Relaxed structures: LiBiSn2O6

In LiBiSn2O6, every Sn atom was replaced by Ti, Hf or Pb. Each began in the structure of LiBiSn2O6, and the atoms and the lattice relaxed within its symmetry.

LiBiPb2O6 (P4/mmm), unstable to distortion according to a learned potential, relaxed in PBE:
{"group": "P4/mmm", "cell": {"a": 4.213, "c": 8.647}, "sites": [["Bi", "1a", 0, 0, 0], ["Li", "1b", 0, 0, 0.5], ["O", "1c", 0.5, 0.5, 0], ["O", "1d", 0.5, 0.5, 0.5], ["O", "4i", 0, 0.5, 0.1999], ["Pb", "2h", 0.5, 0.5, 0.2513]]}

LiBiTi2O6 (P4/mmm), held on the lattice of LiBiSn2O6, relaxed in PBE:
{"group": "P4/mmm", "cell": {"a": 4.053, "c": 8.183}, "sites": [["Bi", "1a", 0, 0, 0], ["Li", "1b", 0, 0, 0.5], ["O", "1c", 0.5, 0.5, 0], ["O", "1d", 0.5, 0.5, 0.5], ["O", "4i", 0, 0.5, 0.2325], ["Ti", "2h", 0.5, 0.5, 0.2572]]}
